Relaxed structures: Mo3Ru3Co

Films of Mo3Ru3Co with (11-20) faces were cut to different thicknesses. Each has the bulk's composition, and bare surfaces. The in-plane lattice was held at the bulk's, and all atoms relaxed.

The (11-20) surface of Mo3Ru3Co (R3m), 4.0 Å film, spin-polarized, relaxed in PBEsol:
21
Lattice="15.4205 0.0001 0 -0.4725 4.6514 0 0 0 15.6995" pbc="T T F"
Ru 8.599 1.677 6.627
Ru -0.185 2.326 6.632
Ru 12.837 3.662 6.631
Mo 10.991 0.353 6.654
Mo 2.122 0.953 6.664
Mo 6.246 3.014 6.677
Co 3.964 4.311 6.775
Ru 0.006 0.067 7.85
Mo 6.507 0.779 7.85
Ru 13.139 1.257 7.85
Co 4.186 1.982 7.85
Mo 10.793 2.696 7.85
Mo 1.893 3.18 7.85
Ru 8.39 3.963 7.85
Co 3.964 4.311 8.924
Mo 10.991 0.353 9.046
Mo 2.122 0.953 9.035
Mo 6.246 3.014 9.022
Ru 8.599 1.677 9.073
Ru -0.185 2.326 9.067
Ru 12.837 3.662 9.068

The (11-20) surface of Mo3Ru3Co (R3m), 5.4 Å film, spin-polarized, relaxed in PBEsol:
28
Lattice="15.4205 0.0001 0 -0.4725 4.6514 0 0 0 17.0492" pbc="T T F"
Mo 10.978 0.29 6.604
Mo 2.192 0.924 6.682
Ru 8.619 1.752 6.651
Ru 15.157 2.238 6.691
Mo 6.201 3.12 6.713
Ru 12.899 3.64 6.694
Co 3.951 4.327 7.035
Co 4.201 2.001 7.707
Mo 6.526 0.815 7.794
Ru 13.045 1.281 7.783
Mo 10.766 2.654 7.772
Mo 1.862 3.184 7.793
Ru 8.4 4.072 7.815
Ru -0.396 4.589 7.778
Ru 8.636 1.747 9.234
Mo 11.002 0.328 9.277
Mo 2.098 0.858 9.256
Ru -0.16 2.264 9.272
Mo 6.29 3.14 9.255
Ru 12.809 3.607 9.266
Co 3.964 4.327 9.343
Co 4.187 2.001 10.014
Mo 6.437 0.794 10.336
Ru 13.135 1.314 10.355
Mo 10.742 2.616 10.445
Mo 1.956 3.25 10.367
Ru 8.383 4.078 10.398
Ru 14.92 4.564 10.358

The (11-20) surface of Mo3Ru3Co (R3m), 6.7 Å film, spin-polarized, relaxed in PBEsol:
35
Lattice="15.4205 0.0001 0 -0.4725 4.6514 0 0 0 18.3989" pbc="T T F"
Mo 11.005 0.308 6.566
Mo 2.155 1.016 6.613
Ru 8.603 1.699 6.649
Mo 6.212 3.011 6.618
Ru -0.218 2.294 6.675
Ru 12.88 3.627 6.672
Co 3.955 4.335 6.928
Mo 10.765 2.67 7.733
Ru 0.062 0.049 7.792
Mo 6.487 0.78 7.765
Ru 13.084 1.22 7.787
Mo 1.895 3.206 7.759
Ru 8.358 4.009 7.813
Co 4.203 2.019 7.904
Mo 10.983 0.351 9.199
Mo 2.183 0.912 9.199
Ru 8.57 1.685 9.199
Ru -0.096 2.273 9.199
Mo 6.232 3.069 9.199
Ru 12.765 3.664 9.199
Co 3.983 4.311 9.199
Co 4.203 2.019 10.495
Ru 0.062 0.049 10.607
Mo 6.487 0.78 10.634
Ru 13.084 1.22 10.612
Mo 1.895 3.206 10.64
Ru 8.358 4.009 10.586
Mo 10.765 2.67 10.666
Co 3.955 4.335 11.471
Ru -0.218 2.294 11.724
Ru 12.88 3.627 11.727
Mo 11.005 0.308 11.833
Mo 2.155 1.016 11.786
Ru 8.603 1.699 11.75
Mo 6.212 3.011 11.781
